Relaxed structures: YRe4Si2

In YRe4Si2, one Si atom in 8 was replaced by Ga, Ge or Pb. All runs used one cell of 28 atoms, in which the atoms and the lattice relaxed.

YRe4Si2 (P42/mnm), relaxed in r2SCAN:
{"group": "P4_2/mnm", "cell": {"a": 7.354, "c": 4.131}, "sites": [["Re", "8i", 0.0943, 0.3425, 0.5], ["Si", "4f", 0.2093, 0.7907, 0.5], ["Y", "2a", 0, 0, 0]]}

YRe4Si2 (P42/mnm), relaxed in PBEsol:
{"group": "P4_2/mnm", "cell": {"a": 7.329, "c": 4.109}, "sites": [["Re", "8i", 0.0945, 0.3434, 0.5], ["Si", "4f", 0.2086, 0.7914, 0.5], ["Y", "2a", 0, 0, 0]]}

YRe4Si2 (P42/mnm), relaxed in HSE06:
{"group": "P4_2/mnm", "cell": {"a": 7.31, "c": 4.14}, "sites": [["Re", "8i", 0.0956, 0.3425, 0.5], ["Si", "4f", 0.2098, 0.7902, 0.5], ["Y", "2a", 0, 0, 0]]}

Ga substituting for Si in YRe4Si2 (P42/mnm), 1 in 8, relaxed in r2SCAN:
{"group": "Imm2", "cell": {"a": 8.318, "b": 10.394, "c": 10.385}, "sites": [["Ga", "2a", 0, 0, 0.7056], ["Re", "4d", 0, 0.2195, 0.378], ["Re", "4d", 0, 0.2267, 0.6242], ["Re", "4d", 0, 0.2803, 0.8765], ["Re", "4d", 0, 0.2806, 0.1244], ["Re", "8e", 0.2472, 0.3754, 0.2816], ["Re", "8e", 0.2486, 0.1232, 0.2185], ["Si", "2a", 0, 0, 0.2924], ["Si", "2b", 0, 0.5, 0.2084], ["Si", "2b", 0, 0.5, 0.7894], ["Si", "8e", 0.249, 0.2082, 0], ["Y", "2a", 0, 0, 0.9999], ["Y", "2b", 0, 0.5, 0.4985], ["Y", "4c", 0.2488, 0.5, 0.9997]]}

Ga substituting for Si in YRe4Si2 (P42/mnm), 1 in 8, relaxed in PBEsol:
{"group": "Imm2", "cell": {"a": 8.269, "b": 10.367, "c": 10.345}, "sites": [["Ga", "2a", 0, 0, 0.2958], ["Re", "4d", 0, 0.2197, 0.6223], ["Re", "4d", 0, 0.2269, 0.3753], ["Re", "4d", 0, 0.2801, 0.1239], ["Re", "4d", 0, 0.2803, 0.875], ["Re", "8e", 0.2475, 0.375, 0.7191], ["Re", "8e", 0.2486, 0.1236, 0.7807], ["Si", "2a", 0, 0, 0.7069], ["Si", "2b", 0, 0.5, 0.2101], ["Si", "2b", 0, 0.5, 0.7921], ["Si", "8e", 0.249, 0.2077, 0], ["Y", "2a", 0, 0, 0.0001], ["Y", "2b", 0, 0.5, 0.5017], ["Y", "4c", 0.2482, 0.5, 0.0004]]}

Ga substituting for Si in YRe4Si2 (P42/mnm), 1 in 8, relaxed in HSE06:
{"group": "Imm2", "cell": {"a": 8.332, "b": 10.32, "c": 10.341}, "sites": [["Ga", "2a", 0, 0, 0.2942], ["Re", "4d", 0, 0.2209, 0.6215], ["Re", "4d", 0, 0.2281, 0.3763], ["Re", "4d", 0, 0.2792, 0.1228], ["Re", "4d", 0, 0.2793, 0.8763], ["Re", "8e", 0.2471, 0.3759, 0.7185], ["Re", "8e", 0.2486, 0.1227, 0.7814], ["Si", "2a", 0, 0, 0.7077], ["Si", "2b", 0, 0.5, 0.211], ["Si", "2b", 0, 0.5, 0.7914], ["Si", "8e", 0.2491, 0.2081, 0], ["Y", "2a", 0, 0, 0.9999], ["Y", "2b", 0, 0.5, 0.5015], ["Y", "4c", 0.2484, 0.5, 0.0005]]}

Ge substituting for Si in YRe4Si2 (P42/mnm), 1 in 8, relaxed in r2SCAN:
{"group": "Imm2", "cell": {"a": 8.278, "b": 10.425, "c": 10.402}, "sites": [["Ge", "2a", 0, 0, 0.2932], ["Re", "4d", 0, 0.2184, 0.6236], ["Re", "4d", 0, 0.2224, 0.3762], ["Re", "4d", 0, 0.2816, 0.8756], ["Re", "4d", 0, 0.2822, 0.1237], ["Re", "8e", 0.2481, 0.3745, 0.7179], ["Re", "8e", 0.2494, 0.1237, 0.7816], ["Si", "2a", 0, 0, 0.7085], ["Si", "2b", 0, 0.5, 0.2106], ["Si", "2b", 0, 0.5, 0.7905], ["Si", "8e", 0.2494, 0.209, 0.9998], ["Y", "2a", 0, 0, 0], ["Y", "2b", 0, 0.5, 0.501], ["Y", "4c", 0.248, 0.5, 0.0006]]}

Ge substituting for Si in YRe4Si2 (P42/mnm), 1 in 8, relaxed in PBEsol:
{"group": "Imm2", "cell": {"a": 8.232, "b": 10.389, "c": 10.366}, "sites": [["Ge", "2a", 0, 0, 0.2942], ["Re", "4d", 0, 0.219, 0.6239], ["Re", "4d", 0, 0.223, 0.3757], ["Re", "4d", 0, 0.281, 0.8751], ["Re", "4d", 0, 0.2817, 0.1241], ["Re", "8e", 0.2482, 0.3742, 0.7185], ["Re", "8e", 0.2494, 0.1241, 0.781], ["Si", "2a", 0, 0, 0.7076], ["Si", "2b", 0, 0.5, 0.2099], ["Si", "2b", 0, 0.5, 0.7912], ["Si", "8e", 0.2493, 0.2083, 0.9998], ["Y", "2a", 0, 0, 0.0001], ["Y", "2b", 0, 0.5, 0.5012], ["Y", "4c", 0.2477, 0.5, 0.0006]]}

Ge substituting for Si in YRe4Si2 (P42/mnm), 1 in 8, relaxed in HSE06:
{"group": "Imm2", "cell": {"a": 8.296, "b": 10.359, "c": 10.343}, "sites": [["Ge", "2a", 0, 0, 0.2924], ["Re", "4d", 0, 0.2192, 0.623], ["Re", "4d", 0, 0.223, 0.3769], ["Re", "4d", 0, 0.2808, 0.8763], ["Re", "4d", 0, 0.2815, 0.123], ["Re", "8e", 0.2481, 0.3754, 0.7185], ["Re", "8e", 0.2494, 0.1231, 0.7809], ["Si", "2a", 0, 0, 0.709], ["Si", "2b", 0, 0.5, 0.211], ["Si", "2b", 0, 0.5, 0.7901], ["Si", "8e", 0.2494, 0.2097, 0.9998], ["Y", "2a", 0, 0, 0.9998], ["Y", "2b", 0, 0.5, 0.5009], ["Y", "4c", 0.248, 0.5, 0.0006]]}

Pb substituting for Si in YRe4Si2 (P42/mnm), 1 in 8, relaxed in r2SCAN:
{"group": "Imm2", "cell": {"a": 8.344, "b": 10.457, "c": 10.51}, "sites": [["Pb", "2a", 0, 0, 0.3053], ["Re", "4d", 0, 0.2214, 0.6207], ["Re", "4d", 0, 0.2415, 0.3751], ["Re", "4d", 0, 0.28, 0.8755], ["Re", "4d", 0, 0.2808, 0.122], ["Re", "8e", 0.2416, 0.3692, 0.7138], ["Re", "8e", 0.2461, 0.1236, 0.783], ["Si", "2a", 0, 0, 0.7042], ["Si", "2b", 0, 0.5, 0.2189], ["Si", "2b", 0, 0.5, 0.7893], ["Si", "8e", 0.2473, 0.2069, 0.9985], ["Y", "2a", 0, 0, 0.9975], ["Y", "2b", 0, 0.5, 0.5048], ["Y", "4c", 0.2326, 0.5, 0.0062]]}

Pb substituting for Si in YRe4Si2 (P42/mnm), 1 in 8, relaxed in PBEsol:
{"group": "Imm2", "cell": {"a": 8.3, "b": 10.429, "c": 10.454}, "sites": [["Pb", "2a", 0, 0, 0.3087], ["Re", "4d", 0, 0.2215, 0.6209], ["Re", "4d", 0, 0.242, 0.3742], ["Re", "4d", 0, 0.2797, 0.8744], ["Re", "4d", 0, 0.2807, 0.1224], ["Re", "8e", 0.2421, 0.3695, 0.7149], ["Re", "8e", 0.2459, 0.1238, 0.7819], ["Si", "2a", 0, 0, 0.7027], ["Si", "2b", 0, 0.5, 0.2187], ["Si", "2b", 0, 0.5, 0.7896], ["Si", "8e", 0.2471, 0.2066, 0.9985], ["Y", "2a", 0, 0, 0.9978], ["Y", "2b", 0, 0.5, 0.5052], ["Y", "4c", 0.2308, 0.5, 0.006]]}

Pb substituting for Si in YRe4Si2 (P42/mnm), 1 in 8, relaxed in HSE06:
{"group": "Imm2", "cell": {"a": 8.359, "b": 10.38, "c": 10.452}, "sites": [["Pb", "2a", 0, 0, 0.3058], ["Re", "4d", 0, 0.2227, 0.6204], ["Re", "4d", 0, 0.2421, 0.3751], ["Re", "4d", 0, 0.2788, 0.876], ["Re", "4d", 0, 0.2802, 0.1212], ["Re", "8e", 0.242, 0.3706, 0.7142], ["Re", "8e", 0.2462, 0.1233, 0.7825], ["Si", "2a", 0, 0, 0.7045], ["Si", "2b", 0, 0.5, 0.2192], ["Si", "2b", 0, 0.5, 0.7891], ["Si", "8e", 0.2475, 0.2071, 0.9986], ["Y", "2a", 0, 0, 0.9976], ["Y", "2b", 0, 0.5, 0.5047], ["Y", "4c", 0.2322, 0.5, 0.0062]]}
